Relaxed structures: HgSe

In HgSe, a fraction x of the Se atoms was replaced by S. Every composition used one cell of 8 atoms with 4 of these sites, and the atoms and the lattice relaxed.

HgSe (F-43m), relaxed in LDA (VASP):
{"group": "F-43m", "cell": {"a": 6.086}, "sites": [["Hg", "4a", 0, 0, 0], ["Se", "4c", 0.25, 0.25, 0.25]]}

Hg4Se3S (P-43m), relaxed in LDA (VASP):
{"group": "P-43m", "cell": {"a": 6.023}, "sites": [["Hg", "4e", 0.2437, 0.2437, 0.7563], ["S", "1a", 0, 0, 0], ["Se", "3c", 0, 0.5, 0.5]]}

Hg2SeS (P-4m2), relaxed in LDA (VASP):
{"group": "P-4m2", "cell": {"a": 4.209, "c": 5.977}, "sites": [["Hg", "2g", 0, 0.5, 0.2374], ["S", "1a", 0, 0, 0], ["Se", "1c", 0.5, 0.5, 0.5]]}

Hg4SeS3 (P-43m), relaxed in LDA (VASP):
{"group": "P-43m", "cell": {"a": 5.898}, "sites": [["Hg", "4e", 0.2438, 0.2438, 0.2438], ["S", "3d", 0, 0, 0.5], ["Se", "1b", 0.5, 0.5, 0.5]]}

HgS (F-43m), relaxed in LDA (VASP):
{"group": "F-43m", "cell": {"a": 5.836}, "sites": [["Hg", "4a", 0, 0, 0], ["S", "4c", 0.25, 0.25, 0.25]]}
